TiPtGe (P63/mmc)

TiPtGe was modelled from TiIrGe (P63/mmc) by replacing Ir by Pt.

Our DFT code relaxed the cell in r2SCAN, with our DFT code's soft PAW datasets, plane waves to 500 eV, Gaussian smearing of 0.1 eV. A copy was also relaxed with PBEsol (our DFT code).

Computing times, on virtual CPUs of a shared AMD EPYC server
Method | k-points | One run
r2SCAN (our DFT code) | 10×10×7 | 27 s on 1 CPU
r2SCAN (VASP) | 10×10×7 | not given
PBEsol (our DFT code) | 10×10×7 | 20 s on 1 CPU
r2SCAN+D3(BJ)+SOC (our DFT code) | 10×10×7 | 58 s on 1 CPU
SCAN+rVV10 (VASP) | 10×10×7 | not given
HSE06 (our DFT code) | 8×8×6 | 38 s on 4 CPUs
PBEsol+DMFT (w2dynamics) | 14×14×10 | not given
One run is the wall time to compute the 6-atom cell from scratch, at fixed geometry with those k-points, plus any analysis of its bands, orbitals and charges, which differs between methods. DMFT's k-points and times are for primitive cells, which can have fewer atoms, and one run covers its bands and all the iterations of its loop.

The plasma energy is the unscreened one, from the bands' slopes on the Fermi surface, which was sampled on a fine grid of its own, and not on the k-mesh. It is not the plasmon's energy, which is shifted by transitions between bands. Among metals that have been measured, Drude fits to optical data mostly come within 10% of such values for simple and noble metals. They are up to about 40% lower for transition metals and their compounds, and lower still for strongly correlated ones. The mean over directions is a root mean square, and can be far from the value in any one direction: here the values in the basal plane and along c differ by a factor of up to 2.1. Spin-orbit coupling can matter with Pt: in tests on metals with 5d elements, it lowered the plasma energy by 5% typically and 17% at most. The product ρλ of resistivity and mean free path follows from the Fermi surface alone, which was sampled on a fine grid of its own, and not on the k-mesh. It assumes one mean free path λ for all electrons, and gives neither ρ nor λ by itself. The smaller it is, the less resistivity a thin film's or wire's surfaces add. As a guide to real films it is rough: among metals that have been measured, fits to resistivity against thickness match it for some, and are larger for most, at times tenfold. The mean over directions is a harmonic one, and can be far from the value in any one direction: here the values in the basal plane and along c differ by a factor of up to 6.1. Spin-orbit coupling can matter with Pt: in tests on W and Pt, it raised ρλ by 10 to 25%.

The crystal is hexagonal (P63/mmc). Its primitive cell in POSCAR format:
TiPtGe
1.0
4.3318 0 0
-2.1659 3.7514 0
0 0 5.673
Ti Ge Pt
2 2 2
Direct
0 0 0
0 0 0.5
0.3333 0.6667 0.75
0.6667 0.3333 0.25
0.3333 0.6667 0.25
0.6667 0.3333 0.75

Property | Method and value
Formation energy (eV/atom) | r2SCAN gives −0.762, PBEsol gives −0.778
Volume per atom (Å³) | r2SCAN gives 15.36, PBEsol gives 15.10
Drude plasma energy (mean over directions), in eV | r2SCAN gives 4.97, PBEsol gives 4.85
Resistivity times mean free path, ρλ (mean over directions), in 10⁻¹⁶ Ω m² | r2SCAN gives 9.01, PBEsol gives 9.26

It has no band gap in r2SCAN, and the states at the Fermi level are mainly Ti d. It has none in HSE06 either. Dynamical mean-field theory (PBEsol+DMFT in w2dynamics; U = 3.7 eV and J = 0.57 eV on Ti d) describes the paramagnet at 600 K. Such results depend on U and J. The paramagnet is a Fermi liquid. It has a mass enhancement of 1.3 and no large unscreened d moment.

A sample of this composition has been made, with a cell that fits Pnma (Ackerbauer, 2009).

At 0 K, PBEsol finds it unstable, with imaginary vibration at the zone centre (down to 44i cm⁻¹).